Relaxed structures: Ga4Se3S

In Ga4Se3S, every Ga atom was replaced by Al or In. Each began in the structure of Ga4Se3S, and the atoms and the lattice relaxed within its symmetry.

In4Se3S (P3m1), relaxed in PBE+D3(BJ) (GPAW) (doubtful):
{"group": "P3m1", "cell": {"a": 3.979, "c": 16.661}, "sites": [["In", "1b", "1/3", "2/3", 0.1643], ["In", "1b", "1/3", "2/3", 0.3311], ["In", "1c", "2/3", "1/3", 0.6714], ["In", "1c", "2/3", "1/3", 0.8386], ["S", "1b", "1/3", "2/3", 0.906], ["Se", "1b", "1/3", "2/3", 0.5929], ["Se", "1c", "2/3", "1/3", 0.0859], ["Se", "1c", "2/3", "1/3", 0.4099]]}
